Crystal record: Li2Al2Si3GeO12 (P1)

This crystal was modelled from LiAlGe2O6 (C2/c; itself made from LiAlSi2O6 by substitution) by replacing 75% of the Ge by Si in an ordered pattern.

VASP relaxed the cell in PBE, with PBE PAW potentials (Li_sv, O, Al, Si, Ge_d), a 520 eV cutoff, Gaussian smearing of 0.02 eV. That geometry also served for the hybrid HSE06@PBE (GPAW).

Computing times, on virtual CPUs of a shared server
Method | k-points | One run
PBE (VASP) | 3×3×4 | not given
HSE06@PBE (GPAW) | 2×2×2 | 2.2 min on 4 CPUs
One run is the wall time to compute the 20-atom cell from scratch, at fixed geometry with those k-points, plus any analysis of its bands, orbitals and charges, which differs between methods.

The crystal is triclinic (P1). Its primitive cell in POSCAR format:
Li2Al2Si3GeO12
1.0
4.8418 -4.2192 -0.0154
4.8961 4.2835 0.0154
-1.8801 0.0064 4.981
Li O Al Si Ge
2 12 2 3 1
Direct
0.7321 0.2697 0.7533
0.2727 0.7257 0.2362
0.0234 0.1968 0.6435
0.8116 0.9681 0.8598
0.9866 0.8181 0.3694
0.1928 0.0246 0.1447
0.1063 0.6296 0.7955
0.3705 0.9188 0.7287
0.9035 0.3542 0.1902
0.6332 0.0978 0.2983
0.3714 0.3297 0.5613
0.6603 0.6183 0.9105
0.5981 0.6796 0.4284
0.3361 0.3684 0.0638
0.097 0.9069 0.7587
0.908 0.0922 0.256
0.2016 0.3834 0.7567
0.6094 0.8069 0.7444
0.3862 0.1965 0.2559
0.7993 0.6147 0.2448

Band gap (eV): PBE gives 4.52, HSE06@PBE gives 6.42
Formation energy (eV/atom): PBE gives −2.609
Volume per atom (Å³): PBE gives 10.31

In PBE the gap is indirect; the valence edge is mainly O p; the conduction edge is mainly O s, O p and Ge s.

At 0 K, the machine-learned potential SevenNet-0 finds no imaginary vibration in a supercell of 40 atoms. Its PBE energy of mixing from LiAlGe2O6 and LiAlSi2O6 in the C2/c structure is +5 meV/atom.